Relaxed structures from a DFT study of interstitial F in PbTiO3 (P4mm)

They can include metastable forms and reference structures, such as a clean host or a free molecule. Learned potentials proposed many of the starting structures, and made any amorphous part.

A periodic cell (FO69Pb23Ti23, charge +1), relaxed in r2SCAN:
116
Lattice="-11.5269 3.8423 0 0 -11.5269 4.4826 -3.8423 7.6846 8.9651" pbc="T T T"
Pb -0.065 -0.077 0.08
O -9.593 3.838 1.634
O -3.822 -1.926 1.738
O -9.606 -0.005 1.701
O -5.752 0.005 1.707
O -1.905 -0.013 1.685
O -11.523 1.927 1.703
O -7.671 1.923 1.682
O -3.846 1.933 1.686
Ti -5.75 -1.918 2.124
Ti -9.591 1.913 2.116
Ti -5.75 1.926 2.146
Ti -1.927 1.926 2.094
Ti -9.607 -1.924 2.159
Ti -1.925 -1.93 2.158
F -9.551 5.769 3.671
O -1.94 1.925 3.837
O -5.735 -5.77 3.933
O -1.927 -5.757 3.941
O -9.59 -1.889 3.917
O -5.761 -1.91 3.89
O -1.915 -1.901 3.925
O -9.582 1.935 3.878
O -5.769 1.939 3.907
O -9.594 -5.768 4.065
Pb -7.602 -3.759 4.549
Pb -11.558 3.705 4.451
Pb -7.601 -7.741 4.555
Pb -3.839 -7.677 4.589
Pb -11.582 -3.761 4.556
Pb -3.828 -3.813 4.59
Pb -11.507 0.004 4.596
Pb -7.68 0.02 4.587
Pb -3.846 0.013 4.577
Pb -7.659 3.811 4.595
Pb -3.839 3.83 4.575
O -11.273 5.768 5.605
O -11.514 -5.756 6.12
O -7.662 -5.749 6.11
O -9.597 -3.822 6.114
O -11.517 1.945 6.15
O -13.403 3.892 6.146
O -5.757 -7.68 6.168
O -1.912 -7.66 6.16
Ti -9.594 -5.757 6.238
O -3.837 -5.748 6.169
O -5.745 -3.817 6.165
O -1.916 -3.816 6.179
O -11.524 -1.906 6.172
O -7.667 -1.91 6.166
O -3.828 -1.88 6.184
O -9.601 0.019 6.173
O -5.767 0.008 6.183
O -7.69 1.929 6.18
O -3.878 1.924 6.182
O -5.769 3.838 6.168
O -9.573 3.858 6.216
O -7.664 5.764 6.156
O -13.403 7.632 6.156
Ti -5.752 -5.747 6.606
Ti -1.929 -5.733 6.612
Ti -9.585 -1.899 6.6
Ti -5.748 -1.903 6.642
Ti -1.912 -1.894 6.625
Ti -9.61 1.948 6.646
Ti -5.747 5.753 6.62
Ti -5.786 1.915 6.652
Ti -13.555 5.755 6.717
Ti -9.51 5.758 6.72
O -11.561 5.751 7.035
O -5.752 -5.753 8.367
O -13.45 -1.916 8.381
O -9.584 -1.925 8.362
O -5.764 -1.933 8.403
O -13.43 1.938 8.381
O -9.631 1.923 8.407
O -5.755 1.905 8.41
O -5.768 5.755 8.38
O -13.433 9.552 8.392
O -13.673 5.738 8.477
O -9.377 5.745 8.505
Pb -11.568 -3.692 8.933
Pb -7.647 -3.807 9.08
Pb -3.816 -3.836 9.105
Pb -11.525 0.033 9.113
Pb -7.687 -0.001 9.102
Pb -3.843 -0.016 9.13
Pb -11.528 3.8 9.132
Pb -7.689 3.844 9.09
Pb -3.86 3.81 9.103
Pb -11.517 7.685 9.097
Pb -7.694 7.666 9.07
O -11.523 -1.943 10.633
O -3.823 -5.787 10.662
O -9.571 -3.862 10.706
O -5.749 -3.848 10.66
O -7.676 -1.929 10.662
O -3.817 -1.944 10.741
O -13.437 -0.002 10.729
O -9.612 -0.013 10.674
O -5.759 -0.013 10.704
O -11.542 1.906 10.734
O -7.683 1.897 10.692
O -3.852 1.908 10.721
O -13.451 3.809 10.746
O -9.598 3.825 10.689
O -5.76 3.835 10.7
O -11.529 5.753 10.654
Ti -13.437 -1.952 11.123
Ti -9.599 -1.954 11.114
Ti -5.757 -1.924 11.144
Ti -9.591 1.911 11.142
Ti -5.772 1.92 11.143
Ti -13.447 1.909 11.232
O -9.618 -1.931 12.874
O -5.771 -1.927 12.899

A periodic cell (FO69Pb23Ti23, charge +3), relaxed in r2SCAN:
116
Lattice="-11.5269 3.8423 0 0 -11.5269 4.4826 -3.8423 7.6846 8.9651" pbc="T T T"
O -9.498 3.866 1.49
O -1.856 0.023 1.575
O -11.482 1.975 1.608
O -9.615 0.024 1.682
O -5.756 0.005 1.699
O -7.663 1.911 1.703
O -1.877 -3.794 1.803
O -3.772 -1.874 1.781
O -3.798 1.893 1.776
Ti -9.606 -1.888 2.106
Ti -1.815 -1.828 2.125
Ti -9.593 1.968 2.129
Ti -5.721 -1.896 2.159
Ti -5.741 1.928 2.178
Ti -1.823 1.865 2.155
F -10.526 4.564 3.536
O -9.62 -5.758 3.788
O -5.667 -5.755 3.886
O -1.95 -5.778 3.915
O -9.636 -1.879 3.866
O -5.75 -1.866 3.922
O -1.601 -1.559 3.908
O -1.702 1.608 3.924
O -9.648 1.93 3.886
O -5.766 1.888 3.941
Pb -7.724 -3.869 4.4
Pb -7.674 -7.701 4.517
Pb -11.419 -7.631 4.502
Pb -11.533 -3.857 4.533
Pb -7.713 0.007 4.524
Pb -3.848 -3.925 4.58
Pb -11.513 -0.027 4.601
Pb -3.917 -0.026 4.598
Pb -7.757 3.844 4.558
Pb -3.87 3.827 4.606
Pb -3.825 -7.702 4.668
Pb -11.774 3.77 4.998
O -7.701 -5.753 6.003
O -9.591 -3.873 6.006
O -5.797 -3.852 5.984
O -7.719 -1.941 6.003
O -11.48 -5.698 6.057
O -9.716 3.843 6.088
O -5.766 3.842 6.125
O -13.458 7.653 6.13
O -3.856 -5.718 6.224
O -1.892 -3.849 6.218
O -11.511 -1.953 6.221
O -9.623 -0.006 6.217
O -5.809 -0.028 6.231
O -3.853 1.914 6.161
O -11.572 1.951 6.2
O -7.712 1.973 6.172
O -11.554 5.699 6.155
O -7.705 5.719 6.218
O -5.762 -7.664 6.255
O -1.927 -7.709 6.284
O -3.889 -1.955 6.278
O -13.507 3.817 6.309
Ti -5.873 -2 6.533
Ti -9.539 -5.728 6.617
Ti -5.824 -5.733 6.564
Ti -9.583 -1.999 6.567
Ti -9.575 1.885 6.637
Ti -5.794 1.902 6.616
Ti -1.909 -5.809 6.678
Ti -2.033 -2.023 6.742
Ti -5.766 5.708 6.655
Ti -13.517 5.816 6.679
Ti -9.58 5.756 6.678
O -6.017 -5.508 8.318
O -9.017 -5.168 8.321
O -6.128 -2.28 8.295
O -9.373 -2.192 8.321
O -13.424 9.582 8.318
O -13.437 -1.941 8.433
O -9.577 1.922 8.388
O -5.78 1.933 8.367
O -9.588 5.724 8.425
O -5.758 5.719 8.403
O -13.511 5.81 8.428
O -13.46 1.822 8.492
Pb -3.888 -3.894 9.034
Pb -7.684 0.005 9.04
Pb -11.466 -3.861 9.059
Pb -11.525 0.007 9.077
Pb -3.844 0.056 9.091
Pb -11.48 3.859 9.103
Pb -7.635 3.882 9.13
Pb -3.834 3.88 9.075
Pb -11.516 7.722 9.105
Pb -7.67 7.72 9.098
Pb -7.641 -3.81 9.225
O -3.872 -5.762 10.625
O -5.873 -3.879 10.609
O -11.494 -1.972 10.624
O -7.697 -2.014 10.586
O -3.893 -1.99 10.618
O -13.419 -0.031 10.621
O -9.559 -0.033 10.644
O -5.801 -0.027 10.631
O -11.493 1.908 10.634
O -7.657 1.929 10.63
O -3.862 1.894 10.634
O -13.472 3.844 10.599
O -9.58 -3.879 10.685
O -9.577 3.852 10.685
O -11.516 5.759 10.677
Ti -13.446 1.914 11.003
Ti -13.44 -1.925 11.05
Ti -9.616 -1.913 11.131
Ti -5.748 -1.889 11.117
Ti -9.561 1.921 11.092
Ti -5.762 1.952 11.123
O -9.564 -1.917 12.88
O -5.786 -1.889 12.862

A periodic cell (FO69Pb23Ti23, atomic moments summing to 0.9 μB), relaxed in r2SCAN:
116
Lattice="-11.5269 3.8423 0 0 -11.5269 4.4826 -3.8423 7.6846 8.9651" pbc="T T T"
O -9.461 3.831 1.479
O -1.919 0.013 1.608
O -11.505 1.927 1.619
O -3.81 -1.908 1.736
O -9.596 0.027 1.694
O -5.736 0.005 1.7
O -7.663 1.904 1.703
O -3.822 1.924 1.693
Ti -9.592 -1.888 2.133
Ti -1.87 -1.873 2.148
Ti -5.752 1.925 2.15
Ti -1.884 1.906 2.126
Ti -9.606 1.956 2.132
Ti -5.736 -1.9 2.161
F -11.163 4.277 2.986
O -9.575 -5.735 3.827
O -5.743 -5.724 3.891
O -1.935 -5.726 3.911
O -9.584 -1.882 3.895
O -5.755 -1.894 3.919
O -1.798 -1.808 3.917
O -5.745 1.919 3.912
O -1.907 1.899 3.885
O -9.634 1.958 3.893
O -9.46 5.886 3.931
Pb -11.498 -7.653 4.534
Pb -7.656 -7.665 4.531
Pb -11.509 -3.82 4.513
Pb -3.833 -7.691 4.6
Pb -7.723 -3.886 4.611
Pb -3.875 -3.876 4.611
Pb -11.525 -0.025 4.62
Pb -7.692 -0.022 4.594
Pb -3.845 -0.001 4.602
Pb -7.694 3.834 4.591
Pb -3.842 3.831 4.576
Pb -11.596 3.729 4.995
O -11.536 -5.609 5.933
O -5.759 -7.686 6.171
O -1.943 -7.68 6.173
O -7.707 -5.763 6.17
O -3.857 -5.753 6.18
O -9.6 -3.87 6.174
O -1.937 -3.856 6.202
O -5.77 -3.845 6.183
O -11.531 -1.923 6.174
O -7.691 -1.919 6.183
O -3.85 -1.935 6.195
O -9.598 -0.018 6.203
O -5.757 0 6.176
O -7.679 1.912 6.193
O -3.836 1.923 6.189
O -9.607 3.814 6.209
O -5.763 3.831 6.167
O -11.531 5.736 6.199
O -7.68 5.741 6.191
O -13.435 7.67 6.171
O -11.536 1.853 6.324
O -13.495 3.82 6.299
Ti -5.8 -5.774 6.628
Ti -1.931 -5.799 6.636
Ti -9.613 -1.977 6.637
Ti -5.781 -1.922 6.631
Ti -5.759 1.922 6.636
Ti -9.567 5.788 6.645
Ti -5.754 5.756 6.624
Ti -9.684 -5.845 6.672
Ti -1.985 -1.993 6.722
Ti -9.552 1.862 6.694
Ti -13.475 5.801 6.676
O -5.795 -5.787 8.389
O -13.444 -1.959 8.395
O -9.619 -1.977 8.396
O -5.765 -1.917 8.389
O -9.545 1.894 8.443
O -5.764 1.927 8.393
O -5.757 5.745 8.379
O -13.454 5.817 8.427
O -9.577 5.771 8.397
O -13.42 9.581 8.354
O -13.507 1.862 8.473
Pb -7.703 -3.874 9.03
Pb -11.515 -3.865 9.07
Pb -3.867 -3.861 9.089
Pb -11.508 -0.02 9.083
Pb -7.665 0 9.092
Pb -3.857 0.02 9.095
Pb -11.503 3.876 9.105
Pb -7.651 3.88 9.101
Pb -3.833 3.874 9.075
Pb -11.508 7.722 9.088
Pb -7.664 7.707 9.067
O -3.835 -5.785 10.649
O -11.513 -1.934 10.638
O -7.688 -1.923 10.645
O -13.442 -0.009 10.645
O -11.507 1.93 10.62
O -13.438 3.868 10.628
O -9.607 -3.853 10.674
O -5.757 -3.854 10.67
O -3.85 -1.917 10.65
O -9.595 0.002 10.668
O -5.763 0.015 10.656
O -7.671 1.94 10.659
O -3.837 1.939 10.672
O -9.595 3.862 10.653
O -5.744 3.872 10.685
O -11.508 5.78 10.656
Ti -13.441 1.933 11.043
Ti -13.433 -1.921 11.086
Ti -9.59 -1.921 11.107
Ti -5.774 -1.923 11.089
Ti -9.59 1.936 11.095
Ti -5.756 1.949 11.117
O -5.798 -1.907 12.84
O -9.579 -1.937 12.863

A periodic cell (FO69Pb23Ti23, charge +2, atomic moments summing to 0.9 μB), relaxed in r2SCAN:
116
Lattice="-11.5269 3.8423 0 0 -11.5269 4.4826 -3.8423 7.6846 8.9651" pbc="T T T"
Pb -0.071 -0.064 0.086
O -9.591 3.836 1.612
O -3.825 -1.928 1.738
O -9.612 -0.01 1.697
O -5.756 0.005 1.712
O -1.912 -0.01 1.69
O -11.528 1.928 1.705
O -7.674 1.918 1.667
O -3.852 1.937 1.698
Ti -5.757 -1.915 2.118
Ti -9.595 1.916 2.101
Ti -5.756 1.931 2.145
Ti -1.931 1.928 2.102
Ti -9.612 -1.918 2.168
Ti -1.931 -1.929 2.157
F -9.528 5.752 3.658
O -1.95 1.937 3.848
O -5.732 -5.756 3.929
O -9.594 -1.875 3.93
O -5.765 -1.918 3.886
O -1.922 -1.889 3.926
O -9.581 1.942 3.866
O -5.788 1.955 3.908
O -1.935 -5.753 3.955
O -9.604 -5.763 4.063
Pb -11.562 3.684 4.448
Pb -7.601 -3.746 4.547
Pb -7.608 -7.745 4.554
Pb -3.839 -7.675 4.589
Pb -11.586 -3.768 4.571
Pb -3.838 -3.817 4.595
Pb -11.502 0.002 4.608
Pb -7.691 0.026 4.599
Pb -3.85 0.008 4.577
Pb -7.661 3.809 4.6
Pb -3.843 3.837 4.574
O -11.231 5.757 5.578
O -11.52 -5.76 6.122
O -7.664 -5.743 6.088
O -9.605 -3.824 6.112
O -13.419 3.891 6.131
O -13.405 7.634 6.148
O -5.768 -7.678 6.157
O -1.915 -7.661 6.153
Ti -9.591 -5.751 6.235
O -3.842 -5.747 6.17
O -5.747 -3.812 6.154
O -1.918 -3.812 6.18
O -11.527 -1.905 6.168
O -7.671 -1.909 6.175
O -3.833 -1.879 6.182
O -9.608 0.018 6.175
O -5.769 0.007 6.184
O -7.695 1.919 6.191
O -3.889 1.934 6.168
O -11.517 1.954 6.163
O -5.784 3.843 6.175
O -7.67 5.772 6.168
O -9.558 3.852 6.258
Ti -5.764 -5.747 6.596
Ti -1.937 -5.73 6.605
Ti -9.591 -1.894 6.603
Ti -5.751 -1.902 6.647
Ti -1.923 -1.895 6.627
Ti -5.755 5.745 6.637
Ti -5.796 1.913 6.653
Ti -9.617 1.957 6.669
Ti -13.574 5.75 6.702
Ti -9.511 5.759 6.734
O -11.569 5.738 6.993
O -5.784 -5.758 8.355
O -13.453 -1.926 8.375
O -9.598 -1.922 8.367
O -5.759 -1.944 8.409
O -13.448 1.946 8.385
O -9.637 1.908 8.433
O -5.753 1.902 8.412
O -5.789 5.75 8.399
O -13.431 9.533 8.405
O -13.683 5.729 8.461
O -9.399 5.762 8.527
Pb -11.583 -3.685 8.939
Pb -7.646 -3.81 9.09
Pb -3.827 -3.835 9.121
Pb -11.528 0.033 9.131
Pb -7.693 0 9.112
Pb -3.849 -0.012 9.145
Pb -11.545 3.805 9.141
Pb -7.697 3.845 9.103
Pb -3.862 3.809 9.111
Pb -11.514 7.681 9.095
Pb -7.697 7.674 9.082
O -11.529 -1.94 10.642
O -3.83 -5.792 10.681
O -9.576 -3.857 10.724
O -5.754 -3.853 10.659
O -3.824 -1.95 10.741
O -7.682 -1.927 10.668
O -13.444 -0.005 10.739
O -9.621 -0.011 10.677
O -5.765 -0.014 10.71
O -11.554 1.913 10.729
O -7.685 1.896 10.694
O -3.858 1.909 10.729
O -13.464 3.812 10.743
O -9.604 3.824 10.676
O -5.765 3.832 10.708
O -11.537 5.747 10.663
Ti -13.444 -1.957 11.134
Ti -9.604 -1.962 11.122
Ti -5.763 -1.924 11.146
Ti -9.594 1.913 11.135
Ti -13.453 1.909 11.232
Ti -5.774 1.925 11.154
O -9.623 -1.938 12.885
O -5.777 -1.934 12.903

A periodic cell (FO36Pb12Ti12, charge -1), relaxed in r2SCAN:
61
Lattice="7.6846 -3.8423 4.4826 3.8423 7.6846 -4.4826 -3.8423 7.6846 4.4826" pbc="T T T"
O 3.868 5.782 -2.892
Ti 5.766 5.818 -2.401
F 4.371 8.177 -1.61
O 1.987 2.011 -0.661
O 1.972 5.799 -0.651
O 5.793 5.834 -0.642
O 1.976 9.606 -0.65
Pb 0.029 0.042 0.037
Pb 3.784 3.822 0.132
Pb 7.66 3.898 0.077
Pb 7.649 7.676 0.099
Pb 0.056 11.532 0.07
Pb 3.827 11.484 0.118
Pb 0.02 7.677 0.151
Pb 3.725 7.569 0.415
O 2.107 -0.017 1.361
O -0.039 2.099 1.376
O 5.749 0.013 1.643
O 9.612 3.872 1.589
O 3.819 1.948 1.662
O 7.688 1.923 1.669
O 1.89 3.816 1.67
O 5.789 3.862 1.698
O 0.001 5.706 1.664
O 7.688 5.758 1.684
O 0.035 9.636 1.66
O 1.915 11.541 1.706
O 5.781 7.666 1.792
O 3.825 9.615 1.804
O 3.83 5.655 1.936
O 1.807 7.661 1.933
Ti 5.723 1.941 2.104
Ti 9.634 1.967 2.067
Ti 9.642 5.776 2.072
Ti 1.833 1.836 2.155
Ti 5.795 5.742 2.236
Ti 1.908 9.641 2.226
Ti 5.777 9.612 2.199
Ti 1.888 5.672 2.251
O 5.686 -1.875 3.847
O 5.716 1.945 3.866
O 2.099 2.094 3.896
O -1.874 5.669 3.873
O 1.854 5.614 4.002
O 5.867 5.733 3.989
O 5.777 9.614 3.951
O 1.886 9.705 3.981
Pb 7.694 0.046 4.466
Pb 3.813 3.782 4.548
Pb 0.046 7.696 4.474
Pb 3.865 7.712 4.63
O 5.708 0.015 6.109
O 0.009 5.721 6.13
O 5.782 7.716 6.112
O 3.838 1.934 6.209
O 1.931 3.823 6.222
O 5.815 3.838 6.207
O 3.851 5.787 6.178
Ti 5.771 1.894 6.606
Ti 1.897 5.764 6.576
Ti 5.775 5.778 6.556

A periodic cell (FO36Pb12Ti12, charge +1), relaxed in r2SCAN:
61
Lattice="7.6846 -3.8423 4.4826 3.8423 7.6846 -4.4826 -3.8423 7.6846 4.4826" pbc="T T T"
O 3.863 5.795 -2.915
Ti 5.717 5.851 -2.345
Ti 2 9.597 -2.332
F 3.797 8.234 -1.292
O 1.956 1.94 -0.636
O 2.213 5.937 -0.592
O 5.506 5.986 -0.573
O 1.804 9.734 -0.589
Pb 0.016 0.072 0.013
Pb -0.013 3.825 0.022
Pb 0.042 11.528 0.044
Pb 3.832 3.791 0.073
Pb 7.738 3.826 0.075
Pb 0.025 7.679 0.103
Pb 7.723 7.674 0.067
Pb 3.803 11.524 0.091
Pb 3.86 7.428 0.555
O 0.019 2.057 1.466
O 3.844 9.485 1.546
O 1.952 0.024 1.577
O 9.576 3.862 1.554
O 5.773 0.016 1.656
O 3.841 1.924 1.663
O 7.721 1.929 1.714
O 1.954 3.838 1.683
O 5.789 3.839 1.689
O 0.022 5.745 1.69
O 7.72 5.77 1.677
O 1.986 7.629 1.666
O 5.726 7.637 1.678
O 0.047 9.56 1.688
O 3.868 5.702 1.802
O 1.939 11.545 1.754
Ti 5.769 1.915 2.13
Ti 9.694 1.977 2.121
Ti 5.787 9.644 2.105
Ti 1.912 9.654 2.127
Ti 1.909 1.904 2.159
Ti 1.856 5.67 2.215
Ti 5.891 5.683 2.2
O 5.784 -1.866 3.841
O 5.723 1.912 3.889
O 2.061 1.995 3.902
O -1.884 5.718 3.88
O 1.974 9.6 3.88
O 5.688 9.629 3.856
O 1.85 5.697 3.966
O 5.902 5.715 3.954
Pb -0.008 7.705 4.548
Pb 3.846 3.823 4.551
Pb 3.882 7.726 4.624
O 5.765 -0.001 6.126
O 3.832 1.897 6.19
O 1.879 3.831 6.185
O 5.78 3.825 6.17
O -0.036 5.788 6.221
O 3.856 5.759 6.156
O 5.803 7.72 6.189
Ti 5.77 1.907 6.609
Ti 1.903 5.783 6.57
Ti 5.773 5.77 6.576

A periodic cell (FO36Pb12Ti12, charge +1), relaxed in r2SCAN:
61
Lattice="7.6846 -3.8423 4.4826 3.8423 7.6846 -4.4826 -3.8423 7.6846 4.4826" pbc="T T T"
Pb 3.816 7.761 -4.361
O 3.795 5.793 -2.833
Ti 5.731 5.827 -2.343
O 1.86 1.924 -0.631
O 1.935 5.803 -0.596
O 5.722 5.815 -0.58
O 1.882 9.683 -0.579
Pb 7.681 7.655 0.01
Pb 3.678 11.59 0.02
Pb 0.029 3.855 0.09
Pb 3.791 3.88 0.096
Pb 7.645 3.866 0.095
Pb 0.025 7.743 0.083
Pb 3.766 7.694 0.061
Pb -0.065 11.578 0.103
O 3.762 9.623 1.641
O 1.84 0.084 1.714
O 5.755 0.093 1.722
O -0.023 1.986 1.724
O 3.808 1.962 1.734
O 7.644 1.984 1.702
O 1.905 3.874 1.712
O 5.722 3.902 1.699
O 9.563 3.899 1.699
O 0.043 5.78 1.662
O 3.808 5.776 1.698
O 7.655 5.844 1.68
O 1.882 7.72 1.715
O 5.657 7.693 1.661
O -0.042 9.661 1.679
O 1.907 11.596 1.669
F 5.235 11.68 1.939
Ti 9.576 1.965 2.13
Ti -1.785 5.818 2.135
Ti 5.755 5.818 2.127
Ti 9.586 5.828 2.139
Ti 5.6 9.545 2.13
Ti 1.864 9.66 2.133
Ti 1.891 1.981 2.232
Ti 5.733 2.009 2.174
Ti 1.928 5.805 2.183
O 5.738 -1.773 3.899
O 5.714 1.995 3.932
O 1.89 5.747 3.948
O 5.733 5.802 3.9
O -1.804 5.855 3.905
O 5.57 9.55 3.896
O 1.923 9.686 3.891
O 1.925 2.006 3.996
Pb 3.914 4.011 4.371
Pb -0.093 7.784 4.587
Pb 3.799 7.786 4.566
O 5.779 3.856 6.102
O 5.79 0.052 6.165
O 3.739 5.701 6.154
O -0.065 5.953 6.181
O 5.675 7.704 6.164
O 3.943 1.613 6.372
O 3.341 2.931 6.43
Ti 5.702 5.785 6.578
Ti 1.869 5.95 6.619

A periodic cell (FO36Pb12Ti12, charge +3), relaxed in r2SCAN:
61
Lattice="7.6846 -3.8423 4.4826 3.8423 7.6846 -4.4826 -3.8423 7.6846 4.4826" pbc="T T T"
O 3.924 5.784 -3.033
Ti 5.732 5.881 -2.385
F 2.589 6.145 -0.787
O 2.323 9.259 -0.665
O 1.962 1.992 -0.63
O 5.472 6.141 -0.623
O 5.418 9.269 -0.611
Pb 7.617 4.028 0.041
Pb 3.818 3.877 0.086
Pb 0.03 7.732 0.099
Pb 0.097 11.497 0.073
Pb 7.678 7.732 0.161
Pb 3.858 11.543 0.17
Pb 3.927 7.764 0.385
O 7.596 1.972 1.412
O 9.603 3.88 1.418
O 1.917 0.039 1.536
O 0.02 1.902 1.512
O 0.048 5.816 1.627
O 2.02 7.691 1.624
O 5.766 0.047 1.721
O 3.776 1.93 1.744
Ti 9.724 1.984 1.734
O 5.718 3.872 1.708
O 3.844 5.832 1.667
O 0.05 9.604 1.689
O 1.925 3.853 1.757
O 7.69 5.758 1.786
O 5.721 7.701 1.779
O 3.872 9.586 1.767
O 1.946 11.551 1.757
Ti 1.831 1.887 2.11
Ti 9.696 5.708 2.071
Ti 5.59 1.932 2.17
Ti 1.906 5.73 2.189
Ti 5.784 5.735 2.225
Ti 1.917 9.659 2.216
Ti 5.802 9.65 2.298
O 8.102 2.004 2.768
O 5.745 -1.804 3.931
O 5.591 1.921 3.939
O -1.797 5.757 3.891
O 1.894 5.798 3.947
O 5.707 5.712 3.981
O 1.873 9.626 3.961
O 5.8 9.596 4.072
Pb 7.629 -0.003 4.51
Pb 3.802 7.56 4.515
Pb 0.006 7.691 4.519
Pb 3.872 3.831 4.671
O 5.825 7.729 6.09
O 5.814 -0.023 6.241
O 5.738 3.853 6.195
O -0.02 5.808 6.241
O 3.833 5.792 6.189
O 3.824 1.901 6.282
O 1.896 3.839 6.313
Ti 5.822 1.912 6.624
Ti 5.786 5.802 6.578
Ti 1.892 5.828 6.653
Pb 3.947 3.935 8.827

A periodic cell (FO69Pb23Ti23, charge +3), relaxed in r2SCAN:
116
Lattice="-11.5269 3.8423 0 0 -11.5269 4.4826 -3.8423 7.6846 8.9651" pbc="T T T"
Pb -11.499 3.861 0.159
O -9.593 0.009 1.426
O -5.767 0.003 1.506
O -7.67 1.888 1.499
O -1.924 -3.828 1.739
O -1.893 -0.003 1.723
O -3.85 -1.885 1.756
O -11.498 1.896 1.757
O -3.856 1.899 1.783
O -9.571 3.815 1.772
Ti -5.79 -1.848 2.095
Ti -9.524 1.849 2.058
Ti -5.804 1.862 2.067
Ti -1.913 -1.914 2.208
Ti -1.927 1.911 2.178
O -11.117 -1.893 2.784
F -8.939 -1.543 3.677
O -6.047 -1.563 3.849
O -9.227 1.552 3.806
O -6.084 1.586 3.83
O -5.778 -5.771 3.929
O -9.624 -5.742 3.888
O -2.124 -5.739 3.922
O -1.882 1.902 3.937
O -9.605 5.78 3.932
O -1.922 -1.904 3.966
Pb -3.863 -7.69 4.621
Pb -7.695 -7.636 4.568
Pb -11.582 -3.911 4.597
Pb -7.667 -3.851 4.587
Pb -3.824 -3.9 4.601
Pb -11.538 0.04 4.555
Pb -3.841 0.012 4.587
Pb -7.665 3.83 4.551
Pb -11.567 3.903 4.614
Pb -3.788 3.863 4.623
Pb -7.601 0.063 4.797
O -11.508 -1.87 6.135
O -7.689 -1.842 6.114
O -9.521 -0.008 6.07
O -9.571 3.81 6.13
O -7.667 5.759 6.127
O -1.919 -7.686 6.19
O -11.51 -5.759 6.206
O -3.865 -5.754 6.195
O -7.69 -5.746 6.178
O -9.575 -3.805 6.169
O -5.804 -3.824 6.175
O -1.955 -3.841 6.153
O -3.869 -1.874 6.175
O -5.796 0.021 6.18
O -11.504 1.901 6.19
O -7.664 1.889 6.166
O -3.837 1.897 6.223
O -5.766 3.828 6.159
O -13.428 3.851 6.186
O -11.527 5.746 6.206
O -13.456 7.667 6.216
O -5.799 -7.715 6.257
Ti -1.93 -5.768 6.616
Ti -5.75 -1.947 6.629
Ti -1.924 -1.928 6.599
Ti -9.615 1.935 6.626
Ti -9.565 5.763 6.587
Ti -5.769 5.792 6.588
Ti -9.596 -5.773 6.659
Ti -5.778 -5.788 6.65
Ti -9.635 -1.939 6.655
Ti -5.729 1.968 6.69
Ti -13.442 5.754 6.688
O -9.514 5.728 8.339
O -5.763 -5.756 8.407
O -13.461 -1.943 8.377
O -9.615 -1.902 8.406
O -5.762 -1.922 8.386
O -13.465 1.913 8.357
O -9.598 1.921 8.379
O -5.773 1.957 8.435
O -5.769 5.77 8.357
O -13.49 9.673 8.378
O -13.433 5.726 8.472
Pb -11.432 7.75 8.834
Pb -3.875 -0.142 8.974
Pb -11.459 3.774 8.992
Pb -3.917 4.025 8.962
Pb -3.837 -3.855 9.061
Pb -11.525 -3.842 9.104
Pb -7.675 -3.833 9.069
Pb -11.535 -0.001 9.085
Pb -7.701 0.007 9.07
Pb -7.701 3.913 9.094
Pb -7.617 7.687 9.052
O -3.914 1.931 10.374
O -11.458 5.786 10.409
O -3.84 -5.786 10.622
O -3.845 -1.89 10.639
O -13.461 0.018 10.642
O -13.415 3.87 10.584
O -9.603 -3.838 10.674
O -5.753 -3.828 10.665
O -11.53 -1.917 10.683
O -7.673 -1.907 10.655
O -9.605 0.019 10.654
O -5.762 0.025 10.687
O -11.532 1.923 10.654
O -7.72 1.937 10.653
O -9.617 3.876 10.723
Ti -13.329 5.81 10.69
Ti -13.443 -1.885 11.106
Ti -9.581 -1.893 11.102
Ti -5.763 -1.899 11.12
Ti -13.458 1.95 11.094
Ti -9.644 1.944 11.133
Ti -5.901 1.936 11.117
O -9.569 -1.89 12.862
O -5.739 -1.898 12.886
